Relaxed structures: GaNbO4

In GaNbO4, every Ga atom was replaced by Sc, In or Tl. Each began in the structure of GaNbO4, and the atoms and the lattice relaxed within its symmetry.

ScNbO4 (Cmmm), held on the lattice of GaNbO4, relaxed in PBEsol (VASP):
{"group": "Cmmm", "cell": {"a": 6.481, "b": 6.69, "c": 3.014}, "sites": [["Nb", "2d", 0, 0, 0.5], ["O", "4h", 0.2058, 0.5, 0.5], ["O", "4i", 0, 0.191, 0], ["Sc", "2b", 0, 0.5, 0]]}
